Relaxed structures: Mo3Ir

In Mo3Ir, every Mo atom was replaced by Ta or W. Each began in the structure of Mo3Ir, and the atoms and the lattice relaxed within its symmetry.

Mo3Ir (Pm-3n), relaxed in LDA (GPAW):
{"group": "Pm-3n", "cell": {"a": 4.905}, "sites": [["Ir", "2a", 0, 0, 0], ["Mo", "6c", 0, 0.5, 0.25]]}

Mo3Ir (Pm-3n), relaxed in TPSS (VASP):
{"group": "Pm-3n", "cell": {"a": 4.975}, "sites": [["Ir", "2a", 0, 0, 0], ["Mo", "6c", 0, 0.5, 0.25]]}

Ta3Ir (Pm-3n), relaxed in LDA (GPAW):
{"group": "Pm-3n", "cell": {"a": 5.076}, "sites": [["Ir", "2a", 0, 0, 0], ["Ta", "6c", 0, 0.5, 0.25]]}

Ta3Ir (Pm-3n), relaxed in TPSS (VASP):
{"group": "Pm-3n", "cell": {"a": 5.143}, "sites": [["Ir", "2a", 0, 0, 0], ["Ta", "6c", 0, 0.5, 0.25]]}

W3Ir (Pm-3n), relaxed in BEEF-vdW (VASP):
{"group": "Pm-3n", "cell": {"a": 5.027}, "sites": [["Ir", "2a", 0, 0, 0], ["W", "6c", 0, 0.5, 0.25]]}

W3Ir (Pm-3n), relaxed in TPSS (VASP):
{"group": "Pm-3n", "cell": {"a": 4.976}, "sites": [["Ir", "2a", 0, 0, 0], ["W", "6c", 0, 0.5, 0.25]]}

Ta3Ir (Pm-3n), held on the lattice of Mo3Ir, relaxed in r2SCAN (VASP):
{"group": "Pm-3n", "cell": {"a": 4.974}, "sites": [["Ir", "2a", 0, 0, 0], ["Ta", "6c", 0, 0.5, 0.25]]}

Ta3Ir (Pm-3n), held on the lattice of Mo3Ir, relaxed in PBEsol (Quantum ESPRESSO):
{"group": "Pm-3n", "cell": {"a": 4.937}, "sites": [["Ir", "2a", 0, 0, 0], ["Ta", "6c", 0, 0.5, 0.25]]}

Ta3Ir (Pm-3n), held on the lattice of Mo3Ir, relaxed in BEEF-vdW (VASP):
{"group": "Pm-3n", "cell": {"a": 5.0}, "sites": [["Ir", "2a", 0, 0, 0], ["Ta", "6c", 0, 0.5, 0.25]]}

Ta3Ir (Pm-3n), held on the lattice of Mo3Ir, relaxed in LDA (GPAW):
{"group": "Pm-3n", "cell": {"a": 4.905}, "sites": [["Ir", "2a", 0, 0, 0], ["Ta", "6c", 0, 0.5, 0.25]]}

Ta3Ir (Pm-3n), held on the lattice of Mo3Ir, relaxed in TPSS (VASP):
{"group": "Pm-3n", "cell": {"a": 4.975}, "sites": [["Ir", "2a", 0, 0, 0], ["Ta", "6c", 0, 0.5, 0.25]]}
